Relaxed structures: ZnO

Biaxial strain was applied to ZnO in the (10-10) plane. Positive strain is tensile. The atoms and the rest of the lattice relaxed, so that the only stress is the imposed one.

ZnO (P63mc), relaxed in PBEsol+U (VASP):
{"group": "P6_3mc", "cell": {"a": 3.126, "c": 5.035}, "sites": [["O", "2b", "1/3", "2/3", 0.3794], ["Zn", "2b", "1/3", "2/3", 0.9996]]}

ZnO (P63mc), -1% biaxial strain in the (10-10) plane, relaxed in HSE06 (our DFT code):
{"group": "Cmc2_1", "cell": {"a": 3.217, "b": 5.689, "c": 5.17}, "sites": [["O", "4a", 0, 0.3355, 0.6189], ["Zn", "4a", 0, 0.3345, 0.0021]]}

ZnO (P63mc), -1% biaxial strain in the (10-10) plane, relaxed in PBEsol (our DFT code):
{"group": "Cmc2_1", "cell": {"a": 3.198, "b": 5.659, "c": 5.162}, "sites": [["O", "4a", 0, 0.3357, 0.6196], ["Zn", "4a", 0, 0.3346, 0.0014]]}

ZnO (P63mc), -1% biaxial strain in the (10-10) plane, relaxed in r2SCAN (our DFT code):
{"group": "Cmc2_1", "cell": {"a": 3.203, "b": 5.669, "c": 5.159}, "sites": [["O", "4a", 0, 0.3356, 0.6192], ["Zn", "4a", 0, 0.3347, 0.0018]]}

ZnO (P63mc), -1% biaxial strain in the (10-10) plane, relaxed in PBEsol+U (VASP):
{"group": "Cmc2_1", "cell": {"a": 3.095, "b": 5.471, "c": 4.985}, "sites": [["O", "4a", 0, 0.3356, 0.6193], ["Zn", "4a", 0, 0.3343, 0.0017]]}

ZnO (P63mc), -1% biaxial strain in the (10-10) plane, relaxed in LDA (CP2K):
{"group": "Cmc2_1", "cell": {"a": 3.17, "b": 5.614, "c": 5.136}, "sites": [["O", "4a", 0, 0.3355, 0.6202], ["Zn", "4a", 0, 0.3349, 0.0008]]}

ZnO (P63mc), -2% biaxial strain in the (10-10) plane, relaxed in HSE06 (our DFT code):
{"group": "Cmc2_1", "cell": {"a": 3.185, "b": 5.751, "c": 5.118}, "sites": [["O", "4a", 0, 0.3376, 0.6174], ["Zn", "4a", 0, 0.3357, 0.0036]]}

ZnO (P63mc), -2% biaxial strain in the (10-10) plane, relaxed in PBEsol (our DFT code):
{"group": "Cmc2_1", "cell": {"a": 3.165, "b": 5.725, "c": 5.11}, "sites": [["O", "4a", 0, 0.338, 0.618], ["Zn", "4a", 0, 0.3359, 0.003]]}

ZnO (P63mc), -2% biaxial strain in the (10-10) plane, relaxed in r2SCAN (our DFT code):
{"group": "Cmc2_1", "cell": {"a": 3.17, "b": 5.734, "c": 5.107}, "sites": [["O", "4a", 0, 0.3378, 0.6176], ["Zn", "4a", 0, 0.336, 0.0034]]}

ZnO (P63mc), -2% biaxial strain in the (10-10) plane, relaxed in PBEsol+U (VASP):
{"group": "Cmc2_1", "cell": {"a": 3.064, "b": 5.528, "c": 4.934}, "sites": [["O", "4a", 0, 0.3378, 0.6179], ["Zn", "4a", 0, 0.3354, 0.0031]]}

ZnO (P63mc), -2% biaxial strain in the (10-10) plane, relaxed in LDA (CP2K):
{"group": "Cmc2_1", "cell": {"a": 3.138, "b": 5.681, "c": 5.084}, "sites": [["O", "4a", 0, 0.3379, 0.6185], ["Zn", "4a", 0, 0.3363, 0.0025]]}

ZnO (P63mc), -3% biaxial strain in the (10-10) plane, relaxed in HSE06 (our DFT code):
{"group": "Cmc2_1", "cell": {"a": 3.152, "b": 5.812, "c": 5.065}, "sites": [["O", "4a", 0, 0.3395, 0.6158], ["Zn", "4a", 0, 0.337, 0.0052]]}

ZnO (P63mc), -3% biaxial strain in the (10-10) plane, relaxed in PBEsol (our DFT code):
{"group": "Cmc2_1", "cell": {"a": 3.133, "b": 5.791, "c": 5.058}, "sites": [["O", "4a", 0, 0.3401, 0.6163], ["Zn", "4a", 0, 0.3373, 0.0047]]}

ZnO (P63mc), -3% biaxial strain in the (10-10) plane, relaxed in r2SCAN (our DFT code):
{"group": "Cmc2_1", "cell": {"a": 3.138, "b": 5.8, "c": 5.055}, "sites": [["O", "4a", 0, 0.3399, 0.6159], ["Zn", "4a", 0, 0.3375, 0.0051]]}

ZnO (P63mc), -3% biaxial strain in the (10-10) plane, relaxed in PBEsol+U (VASP):
{"group": "Cmc2_1", "cell": {"a": 3.032, "b": 5.586, "c": 4.884}, "sites": [["O", "4a", 0, 0.3399, 0.6163], ["Zn", "4a", 0, 0.3365, 0.0047]]}

ZnO (P63mc), -3% biaxial strain in the (10-10) plane, relaxed in LDA (CP2K):
{"group": "Cmc2_1", "cell": {"a": 3.106, "b": 5.749, "c": 5.032}, "sites": [["O", "4a", 0, 0.3401, 0.6168], ["Zn", "4a", 0, 0.3376, 0.0042]]}

ZnO (P63mc), -3% biaxial strain in the (10-10) plane, other dimensions held, relaxed in HSE06 (our DFT code):
{"group": "Cmc2_1", "cell": {"a": 3.152, "b": 5.629, "c": 5.065}, "sites": [["O", "4a", 0, 0.3366, 0.618], ["Zn", "4a", 0, 0.3353, 0.003]]}

ZnO (P63mc), -3% biaxial strain in the (10-10) plane, other dimensions held, relaxed in PBEsol (our DFT code):
{"group": "Cmc2_1", "cell": {"a": 3.133, "b": 5.594, "c": 5.058}, "sites": [["O", "4a", 0, 0.3368, 0.6188], ["Zn", "4a", 0, 0.3353, 0.0022]]}

ZnO (P63mc), -3% biaxial strain in the (10-10) plane, other dimensions held, relaxed in r2SCAN (our DFT code):
{"group": "Cmc2_1", "cell": {"a": 3.138, "b": 5.603, "c": 5.055}, "sites": [["O", "4a", 0, 0.3367, 0.6184], ["Zn", "4a", 0, 0.3354, 0.0026]]}

ZnO (P63mc), -3% biaxial strain in the (10-10) plane, other dimensions held, relaxed in PBEsol+U (VASP):
{"group": "Cmc2_1", "cell": {"a": 3.032, "b": 5.414, "c": 4.884}, "sites": [["O", "4a", 0, 0.3368, 0.6185], ["Zn", "4a", 0, 0.335, 0.0025]]}

ZnO (P63mc), -3% biaxial strain in the (10-10) plane, other dimensions held, relaxed in LDA (CP2K):
{"group": "Cmc2_1", "cell": {"a": 3.106, "b": 5.546, "c": 5.032}, "sites": [["O", "4a", 0, 0.3365, 0.6194], ["Zn", "4a", 0, 0.3357, 0.0016]]}
